Relaxed structures: NbRhPt3

The outermost plane of Nb on both faces of a (001) film of NbRhPt3 was replaced by Ti, V or Ta. The film has 20 atoms in its cell. They relaxed, at the in-plane lattice that an earlier step gave it.

A (001) film of NbRhPt3, about 8 Å thick ({110} on the underlying tetragonal axes), relaxed in PBEsol:
20
Lattice="10.1369 0.0012 0 -0.7493 3.8238 0 0 0 18.8053" pbc="T T F"
Pt 8.46 3.643 6.547
Nb 2.921 0.573 6.621
Rh 6.868 1.346 6.551
Pt 0.645 2.112 6.573
Pt 4.46 2.859 6.56
Nb 6.459 3.251 8.261
Pt 8.75 1.715 8.432
Rh 2.533 2.482 8.357
Pt 1.085 0.213 8.483
Pt 4.837 0.948 8.466
Pt 4.55 2.877 10.339
Pt 8.303 3.612 10.322
Rh 6.855 1.343 10.449
Pt 0.637 2.11 10.373
Nb 2.928 0.574 10.545
Pt 4.928 0.966 12.245
Pt 8.743 1.713 12.233
Nb 6.466 3.252 12.184
Pt 0.927 0.182 12.259
Rh 2.52 2.479 12.254

A (001) film of NbRhPt3, about 8 Å thick ({110} on the underlying tetragonal axes), relaxed in r2SCAN:
20
Lattice="10.1369 0.0012 0 -0.7493 3.8238 0 0 0 18.8053" pbc="T T F"
Rh 6.867 1.346 6.512
Pt 0.659 2.114 6.531
Pt 4.45 2.857 6.515
Pt 8.467 3.645 6.507
Nb 2.922 0.573 6.598
Nb 6.458 3.251 8.227
Rh 2.535 2.482 8.34
Pt 8.749 1.715 8.417
Pt 1.089 0.213 8.482
Pt 4.841 0.949 8.463
Pt 4.547 2.876 10.342
Pt 8.299 3.612 10.323
Pt 0.639 2.11 10.388
Rh 6.852 1.343 10.466
Nb 2.929 0.574 10.578
Nb 6.466 3.252 12.207
Pt 0.921 0.18 12.298
Pt 4.938 0.968 12.291
Pt 8.729 1.711 12.275
Rh 2.52 2.479 12.293

A (001) film of NbRhPt3, about 8 Å thick ({110} on the underlying tetragonal axes), with Ti for the outermost Nb, relaxed in PBEsol:
20
Lattice="10.1369 0.0012 0 -0.7493 3.8238 0 0 0 18.7115" pbc="T T F"
Rh 6.862 1.345 6.533
Pt 0.621 2.107 6.535
Pt 8.436 3.639 6.52
Ti 2.904 0.569 6.624
Pt 4.507 2.868 6.551
Rh 2.54 2.483 8.285
Nb 6.46 3.251 8.266
Pt 1.085 0.213 8.41
Pt 4.824 0.945 8.415
Pt 8.745 1.714 8.405
Pt 0.643 2.111 10.307
Pt 4.564 2.88 10.296
Pt 8.303 3.612 10.301
Nb 2.928 0.574 10.445
Rh 6.848 1.342 10.426
Ti 6.484 3.256 12.087
Pt 0.951 0.186 12.192
Pt 4.881 0.957 12.16
Pt 8.767 1.718 12.177
Rh 2.525 2.48 12.179

A (001) film of NbRhPt3, about 8 Å thick ({110} on the underlying tetragonal axes), with Ti for the outermost Nb, relaxed in r2SCAN:
20
Lattice="10.1369 0.0012 0 -0.7493 3.8238 0 0 0 18.7115" pbc="T T F"
Rh 6.863 1.345 6.493
Pt 0.646 2.112 6.492
Pt 4.494 2.866 6.514
Pt 8.445 3.64 6.477
Ti 2.895 0.567 6.603
Nb 6.459 3.251 8.229
Rh 2.541 2.483 8.275
Pt 1.088 0.213 8.412
Pt 4.822 0.945 8.415
Pt 8.747 1.714 8.387
Pt 0.641 2.111 10.325
Pt 4.566 2.88 10.297
Pt 8.299 3.612 10.3
Rh 6.847 1.342 10.437
Nb 2.928 0.574 10.482
Ti 6.493 3.258 12.108
Pt 0.943 0.185 12.234
Pt 4.893 0.959 12.197
Pt 8.741 1.713 12.219
Rh 2.525 2.48 12.219

A (001) film of NbRhPt3, about 8 Å thick ({110} on the underlying tetragonal axes), with V for the outermost Nb, relaxed in PBEsol:
20
Lattice="10.1369 0.0012 0 -0.7493 3.8238 0 0 0 18.7115" pbc="T T F"
Rh 6.858 1.344 6.5
Pt 4.422 2.852 6.546
Pt 8.471 3.645 6.505
Pt 0.688 2.12 6.557
V 2.914 0.571 6.738
Nb 6.454 3.25 8.19
Rh 2.54 2.483 8.321
Pt 1.098 0.215 8.447
Pt 4.827 0.946 8.415
Pt 8.756 1.716 8.376
Pt 0.632 2.109 10.335
Pt 4.56 2.879 10.296
Pt 8.29 3.61 10.265
Rh 6.847 1.342 10.391
Nb 2.934 0.575 10.522
V 6.474 3.254 11.973
Pt 0.917 0.18 12.207
Pt 4.966 0.973 12.165
Pt 8.7 1.705 12.155
Rh 2.53 2.481 12.211

A (001) film of NbRhPt3, about 8 Å thick ({110} on the underlying tetragonal axes), with V for the outermost Nb, relaxed in r2SCAN:
20
Lattice="10.1369 0.0012 0 -0.7493 3.8238 0 0 0 18.7115" pbc="T T F"
Rh 6.855 1.343 6.457
Pt 0.721 2.127 6.516
Pt 4.396 2.847 6.506
Pt 8.481 3.647 6.464
V 2.913 0.571 6.726
Nb 6.452 3.25 8.147
Rh 2.541 2.483 8.323
Pt 4.831 0.947 8.412
Pt 8.758 1.716 8.354
Pt 1.102 0.216 8.45
Pt 4.556 2.878 10.299
Pt 8.286 3.609 10.261
Rh 6.846 1.342 10.389
Pt 0.63 2.109 10.357
Nb 2.935 0.575 10.564
V 6.475 3.254 11.986
Pt 0.906 0.178 12.248
Pt 4.992 0.978 12.206
Pt 8.666 1.698 12.195
Rh 2.533 2.482 12.255

A (001) film of NbRhPt3, about 8 Å thick ({110} on the underlying tetragonal axes), with Ta for the outermost Nb, relaxed in PBEsol:
20
Lattice="10.1369 0.0012 0 -0.7493 3.8238 0 0 0 18.7115" pbc="T T F"
Rh 6.872 1.347 6.495
Pt 0.675 2.118 6.508
Pt 4.433 2.854 6.496
Pt 8.465 3.644 6.494
Ta 2.921 0.572 6.605
Nb 6.458 3.251 8.196
Rh 2.532 2.482 8.332
Pt 1.08 0.212 8.44
Pt 4.843 0.949 8.42
Pt 8.761 1.717 8.374
Pt 0.627 2.108 10.338
Pt 4.545 2.876 10.291
Pt 8.307 3.613 10.271
Rh 6.855 1.343 10.38
Nb 2.93 0.574 10.515
Ta 6.467 3.253 12.106
Pt 0.922 0.181 12.218
Pt 4.955 0.971 12.216
Pt 8.713 1.707 12.203
Rh 2.515 2.478 12.217

A (001) film of NbRhPt3, about 8 Å thick ({110} on the underlying tetragonal axes), with Ta for the outermost Nb, relaxed in r2SCAN:
20
Lattice="10.1369 0.0012 0 -0.7493 3.8238 0 0 0 18.7115" pbc="T T F"
Pt 4.417 2.851 6.448
Rh 6.871 1.346 6.454
Pt 0.696 2.122 6.463
Pt 8.472 3.646 6.454
Ta 2.921 0.572 6.588
Nb 6.456 3.25 8.16
Rh 2.534 2.482 8.318
Pt 1.084 0.212 8.44
Pt 4.845 0.95 8.418
Pt 8.761 1.717 8.357
Pt 4.542 2.875 10.294
Pt 8.303 3.613 10.272
Rh 6.854 1.343 10.393
Pt 0.627 2.108 10.355
Nb 2.932 0.575 10.552
Ta 6.467 3.253 12.124
Pt 8.692 1.703 12.249
Pt 0.916 0.179 12.257
Pt 4.97 0.974 12.263
Rh 2.517 2.479 12.257
